Crystal record: Y2CoCuO6 (R-3)

This crystal was built from La2CoCuO6 (R-3) by replacing La by Y.

VASP relaxed the cell in r2SCAN, with PBE PAW potentials (O, Co, Cu, Y_sv), a 520 eV cutoff, Gaussian smearing of 0.1 eV. That geometry also served for the hybrid HSE06 (VASP). A copy was also relaxed with PBEsol (VASP) and the machine-learned potential PET-OMat-S.

Computing times, on virtual CPUs of a shared Intel Xeon server
Method | k-points | One run
r2SCAN (VASP) | 7×7×7 | 4.6 min on 16 CPUs
PBEsol (VASP) | 7×7×7 | 1.9 min on 12 CPUs
v2-sregTM (VASP) | 7×7×7 | 6.8 min on 8 CPUs
HSE06 (VASP) | 6×6×6 | 70 min on 16 CPUs
PET-OMat-S | n/a | under 1 s on 1 CPU
One run is the wall time to compute the 10-atom cell from scratch, at fixed geometry with those k-points, plus any analysis of its bands, orbitals and charges, which differs between methods. HSE06 (VASP) takes its exact exchange from every second k-point along each axis.

r2SCAN often misses the gap of magnetic compounds like this one. The spins were started parallel, and another order may lie lower.

The crystal is trigonal (R-3). Its primitive cell in POSCAR format:
Y2CoCuO6
1.0
2.7077 1.5633 4.1603
-2.7077 1.5633 4.1603
0 -3.1266 4.1603
O Co Cu Y
6 1 1 2
Direct
0.2644 0.6544 0.8319
0.7356 0.3456 0.1681
0.8319 0.2644 0.6544
0.1681 0.7356 0.3456
0.6544 0.8319 0.2644
0.3456 0.1681 0.7356
0.5 0.5 0.5
0 0 0
0.2545 0.2545 0.2545
0.7455 0.7455 0.7455

Y has 3 O at 2.23 Å; Co has 6 O at 1.89 Å; Cu has 6 O at 1.99 Å.

Property | Method and value
Formation energy (eV/atom) | r2SCAN gives −2.403
Spin moment per atom (μB) | r2SCAN gives 0.07, PBEsol gives 0.20, HSE06 gives 0.20
Volume per atom (Å³) | r2SCAN gives 10.57, PET-OMat-S gives 10.82

It has no band gap in r2SCAN. r2SCAN in the program GPAW has no result, as it didn't converge within the allowed steps. PBEsol+DMFT in the program w2dynamics has no result, as its self-consistent loop didn't settle.

At 0 K, PET-OMat-S finds it unstable against strain.